Relaxed structures: RuIrSi4

In RuIrSi4, one Ru atom in 4 was replaced by Fe, Co or Au. All runs used one cell of 24 atoms, in which the atoms and the lattice relaxed.

RuIrSi4 (P4/mmm), relaxed in PBE (VASP):
{"group": "P4/mmm", "cell": {"a": 3.922, "c": 6.011}, "sites": [["Ir", "1d", 0.5, 0.5, 0.5], ["Ru", "1a", 0, 0, 0], ["Si", "4i", 0, 0.5, 0.2474]]}

Fe substituting for Ru in RuIrSi4 (P4/mmm), 1 in 4, relaxed in PBE (VASP):
{"group": "I4/mmm", "cell": {"a": 7.981, "c": 11.403}, "sites": [["Fe", "2a", 0, 0, 0], ["Ir", "8f", 0.25, 0.25, 0.25], ["Ru", "2b", 0, 0, 0.5], ["Ru", "4c", 0, 0.5, 0], ["Si", "16n", 0, 0.2382, 0.1172], ["Si", "16n", 0, 0.2497, 0.3773]]}

Co substituting for Ru in RuIrSi4 (P4/mmm), 1 in 4, relaxed in PBE (VASP):
{"group": "I4/mmm", "cell": {"a": 7.993, "c": 11.362}, "sites": [["Co", "2a", 0, 0, 0], ["Ir", "8f", 0.25, 0.25, 0.25], ["Ru", "2b", 0, 0, 0.5], ["Ru", "4c", 0, 0.5, 0], ["Si", "16n", 0, 0.2384, 0.1174], ["Si", "16n", 0, 0.2497, 0.3774]]}

Au substituting for Ru in RuIrSi4 (P4/mmm), 1 in 4, relaxed in PBE (VASP):
{"group": "I4/mmm", "cell": {"a": 8.103, "c": 11.513}, "sites": [["Au", "2a", 0, 0, 0], ["Ir", "8f", 0.25, 0.25, 0.25], ["Ru", "2b", 0, 0, 0.5], ["Ru", "4c", 0, 0.5, 0], ["Si", "16n", 0, 0.2492, 0.3773], ["Si", "16n", 0, 0.2624, 0.1293]]}
